Relaxed structures: SrHOBr

In SrHOBr, one O atom in 8 was replaced by N, F or Cl. All runs used one cell of 32 atoms, in which the atoms and the lattice relaxed.

SrHOBr (P63mc), relaxed in r2SCAN+D3(BJ):
{"group": "P6_3mc", "cell": {"a": 4.172, "c": 10.518}, "sites": [["Br", "2b", "1/3", "2/3", 0.6935], ["H", "2a", 0, 0, 0.3469], ["O", "2a", 0, 0, 0.4388], ["Sr", "2b", "1/3", "2/3", 0.9991]]}

N substituting for O in SrHOBr (P63mc), 1 in 8, spin-polarized, relaxed in r2SCAN:
{"group": "P3m1", "cell": {"a": 8.413, "c": 10.59}, "sites": [["Br", "1b", "1/3", "2/3", 0.806], ["Br", "1c", "2/3", "1/3", 0.3064], ["Br", "3d", 0.1687, 0.3373, 0.3079], ["Br", "3d", 0.3335, 0.1667, 0.8072], ["H", "1a", 0, 0, 0.1679], ["H", "1a", 0, 0, 0.6507], ["H", "3d", 0.0009, 0.5005, 0.1509], ["H", "3d", 0.5013, 0.0027, 0.6515], ["N", "1a", 0, 0, 0.0709], ["O", "1a", 0, 0, 0.5594], ["O", "3d", 0.0006, 0.5003, 0.0596], ["O", "3d", 0.5005, 0.001, 0.5602], ["Sr", "1b", "1/3", "2/3", 0.502], ["Sr", "1c", "2/3", "1/3", 0.0016], ["Sr", "3d", 0.1689, 0.3377, 0.9992], ["Sr", "3d", 0.3333, 0.1666, 0.5]]}

N substituting for O in SrHOBr (P63mc), 1 in 8, spin-polarized, relaxed in PBEsol:
{"group": "P3m1", "cell": {"a": 8.312, "c": 10.484}, "sites": [["Br", "1b", "1/3", "2/3", 0.8049], ["Br", "1c", "2/3", "1/3", 0.3051], ["Br", "3d", 0.1685, 0.337, 0.3062], ["Br", "3d", 0.3335, 0.1668, 0.8058], ["H", "1a", 0, 0, 0.17], ["H", "1a", 0, 0, 0.6528], ["H", "3d", 0.0011, 0.5005, 0.1532], ["H", "3d", 0.5014, 0.0028, 0.6536], ["N", "1a", 0, 0, 0.0708], ["O", "1a", 0, 0, 0.5594], ["O", "3d", 0.0005, 0.5003, 0.0597], ["O", "3d", 0.5004, 0.0008, 0.5602], ["Sr", "1b", "1/3", "2/3", 0.5011], ["Sr", "1c", "2/3", "1/3", 0.0009], ["Sr", "3d", 0.1686, 0.3371, 0.9986], ["Sr", "3d", 0.3333, 0.1666, 0.4991]]}

N substituting for O in SrHOBr (P63mc), 1 in 8, spin-polarized, relaxed in r2SCAN+D3(BJ):
{"group": "P3m1", "cell": {"a": 8.37, "c": 10.515}, "sites": [["Br", "1b", "1/3", "2/3", 0.8053], ["Br", "1c", "2/3", "1/3", 0.3055], ["Br", "3d", 0.1687, 0.3375, 0.3068], ["Br", "3d", 0.3333, 0.1666, 0.8062], ["H", "1a", 0, 0, 0.1692], ["H", "1a", 0, 0, 0.6515], ["H", "3d", 0.0003, 0.5001, 0.1519], ["H", "3d", 0.5014, 0.0028, 0.6525], ["N", "1a", 0, 0, 0.0717], ["O", "1a", 0, 0, 0.5595], ["O", "3d", 0.0002, 0.5001, 0.06], ["O", "3d", 0.5005, 0.0009, 0.5606], ["Sr", "1b", "1/3", "2/3", 0.5017], ["Sr", "1c", "2/3", "1/3", 0.0005], ["Sr", "3d", 0.1688, 0.3376, 0.9992], ["Sr", "3d", 0.3333, 0.1666, 0.4994]]}

F substituting for O in SrHOBr (P63mc), 1 in 8, relaxed in r2SCAN:
{"group": "P3m1", "cell": {"a": 8.495, "c": 10.556}, "sites": [["Br", "1b", "1/3", "2/3", 0.8002], ["Br", "1c", "2/3", "1/3", 0.3077], ["Br", "3d", 0.1659, 0.3318, 0.304], ["Br", "3d", 0.3264, 0.1632, 0.8117], ["F", "1a", 0, 0, 0.0902], ["H", "1a", 0, 0, 0.1839], ["H", "1a", 0, 0, 0.6492], ["H", "3d", 0.0023, 0.5012, 0.6481], ["H", "3d", 0.502, 0.0039, 0.1503], ["O", "1a", 0, 0, 0.5575], ["O", "3d", 0.0009, 0.5004, 0.5565], ["O", "3d", 0.5017, 0.0035, 0.0586], ["Sr", "1b", "1/3", "2/3", 0.4952], ["Sr", "1c", "2/3", "1/3", 0.9993], ["Sr", "3d", 0.1768, 0.3537, 0.0004], ["Sr", "3d", 0.3338, 0.1669, 0.5008]]}

F substituting for O in SrHOBr (P63mc), 1 in 8, relaxed in PBEsol:
{"group": "P3m1", "cell": {"a": 8.393, "c": 10.452}, "sites": [["Br", "1b", "1/3", "2/3", 0.7997], ["Br", "1c", "2/3", "1/3", 0.3061], ["Br", "3d", 0.1657, 0.3313, 0.3023], ["Br", "3d", 0.3261, 0.163, 0.8102], ["F", "1a", 0, 0, 0.0906], ["H", "1a", 0, 0, 0.1877], ["H", "1a", 0, 0, 0.6515], ["H", "3d", 0.0027, 0.5014, 0.6501], ["H", "3d", 0.5019, 0.0037, 0.1525], ["O", "1a", 0, 0, 0.5577], ["O", "3d", 0.001, 0.5005, 0.5563], ["O", "3d", 0.5018, 0.0036, 0.0586], ["Sr", "1b", "1/3", "2/3", 0.4941], ["Sr", "1c", "2/3", "1/3", 0.9979], ["Sr", "3d", 0.1764, 0.3528, 0.9998], ["Sr", "3d", 0.3336, 0.1668, 0.4998]]}

F substituting for O in SrHOBr (P63mc), 1 in 8, relaxed in r2SCAN+D3(BJ):
{"group": "P3m1", "cell": {"a": 8.446, "c": 10.481}, "sites": [["Br", "1b", "1/3", "2/3", 0.7992], ["Br", "1c", "2/3", "1/3", 0.3067], ["Br", "3d", 0.166, 0.3321, 0.3031], ["Br", "3d", 0.3262, 0.1631, 0.8103], ["F", "1a", 0, 0, 0.0909], ["H", "1a", 0, 0, 0.1856], ["H", "1a", 0, 0, 0.6502], ["H", "3d", 0.0022, 0.5011, 0.6492], ["H", "3d", 0.5024, 0.0049, 0.1513], ["O", "1a", 0, 0, 0.5579], ["O", "3d", 0.0008, 0.5004, 0.557], ["O", "3d", 0.5023, 0.0045, 0.059], ["Sr", "1b", "1/3", "2/3", 0.4949], ["Sr", "1c", "2/3", "1/3", 0.9978], ["Sr", "3d", 0.1767, 0.3534, 0.0002], ["Sr", "3d", 0.3338, 0.1669, 0.5003]]}

Cl substituting for O in SrHOBr (P63mc), 1 in 8, spin-polarized, relaxed in r2SCAN:
{"group": "P3m1", "cell": {"a": 8.511, "c": 10.621}, "sites": [["Br", "1b", "1/3", "2/3", 0.7979], ["Br", "1c", "2/3", "1/3", 0.2986], ["Br", "3d", 0.179, 0.3579, 0.3042], ["Br", "3d", 0.3342, 0.1671, 0.8046], ["Cl", "1a", 0, 0, 0.0841], ["H", "1a", 0, 0, 0.3342], ["H", "1a", 0, 0, 0.6515], ["H", "3d", 0.0041, 0.5021, 0.1431], ["H", "3d", 0.5069, 0.0138, 0.6446], ["O", "1a", 0, 0, 0.5605], ["O", "3d", 0.0023, 0.5012, 0.052], ["O", "3d", 0.5028, 0.0057, 0.5538], ["Sr", "1b", "1/3", "2/3", 0.5017], ["Sr", "1c", "2/3", "1/3", 0.9977], ["Sr", "3d", 0.176, 0.352, 0.9896], ["Sr", "3d", 0.3301, 0.1651, 0.4907]]}

Cl substituting for O in SrHOBr (P63mc), 1 in 8, spin-polarized, relaxed in PBEsol:
{"group": "P3m1", "cell": {"a": 8.398, "c": 10.524}, "sites": [["Br", "1b", "1/3", "2/3", 0.797], ["Br", "1c", "2/3", "1/3", 0.2974], ["Br", "3d", 0.1788, 0.3576, 0.3025], ["Br", "3d", 0.3339, 0.167, 0.8036], ["Cl", "1a", 0, 0, 0.0868], ["H", "1a", 0, 0, 0.3343], ["H", "1a", 0, 0, 0.6544], ["H", "3d", 0.0048, 0.5024, 0.1455], ["H", "3d", 0.5073, 0.0147, 0.6462], ["O", "1a", 0, 0, 0.5613], ["O", "3d", 0.0021, 0.501, 0.0523], ["O", "3d", 0.5028, 0.0056, 0.5534], ["Sr", "1b", "1/3", "2/3", 0.5011], ["Sr", "1c", "2/3", "1/3", 0.9974], ["Sr", "3d", 0.1757, 0.3514, 0.9888], ["Sr", "3d", 0.3293, 0.1646, 0.4893]]}

Cl substituting for O in SrHOBr (P63mc), 1 in 8, spin-polarized, relaxed in r2SCAN+D3(BJ):
{"group": "P3m1", "cell": {"a": 8.469, "c": 10.542}, "sites": [["Br", "1b", "1/3", "2/3", 0.7974], ["Br", "1c", "2/3", "1/3", 0.2982], ["Br", "3d", 0.1792, 0.3583, 0.3033], ["Br", "3d", 0.3338, 0.1669, 0.8036], ["Cl", "1a", 0, 0, 0.0849], ["H", "1a", 0, 0, 0.3303], ["H", "1a", 0, 0, 0.6518], ["H", "3d", 0.0035, 0.5017, 0.1442], ["H", "3d", 0.5067, 0.0135, 0.6459], ["O", "1a", 0, 0, 0.5602], ["O", "3d", 0.0017, 0.5008, 0.0524], ["O", "3d", 0.5027, 0.0054, 0.5544], ["Sr", "1b", "1/3", "2/3", 0.5016], ["Sr", "1c", "2/3", "1/3", 0.9971], ["Sr", "3d", 0.176, 0.3519, 0.9897], ["Sr", "3d", 0.3304, 0.1652, 0.4907]]}
